TiZrSe3Te (P21/m)

TiZrSe3Te was built from HfZrSe3Te (P21/m; itself made from HfSe2 by substitution) by replacing Hf by Ti.

The geometry is from PBE+D3(BJ) (VASP, 450 eV cutoff) under symmetry constraints.

Computing times, on virtual CPUs of a shared server
Method | k-points | One run
PBE+D3(BJ) (VASP) | 4×8×4 | 4.6 min on 2 CPUs
One run is the wall time to compute the 12-atom cell from scratch, at fixed geometry with those k-points, plus any analysis of its bands, orbitals and charges, which differs between methods.

The density of states is a broadened average over interpolated bands, and can be 20% or more from the value at the Fermi level itself.

The crystal is monoclinic (P21/m). Its primitive cell in extended XYZ format, in Å:
12
Lattice="8.779 0 -0.1009 0 3.6352 0 -0.2532 0 8.879" pbc="T T T"
Se 3.593 0.909 3.005
Se 4.933 2.726 5.773
Se 2.612 0.909 8.038
Se 7.924 0.909 7.273
Se 0.601 2.726 1.505
Se 5.913 2.726 0.741
Zr 5.282 0.909 7.697
Zr 3.244 2.726 1.081
Te 1.437 2.726 5.297
Te 7.089 0.909 3.481
Ti 7.478 2.726 5.545
Ti 1.047 0.909 3.233

Method | Formation energy (eV/atom) | Volume per atom (Å³) | Density of states within 0.4 eV of E_F (states/eV per atom)
PBE+D3(BJ) | −1.113 | 23.61 | 0.32

It has no band gap in PBE+D3(BJ), and the states at the Fermi level are mainly Ti d, Se p and Zr d.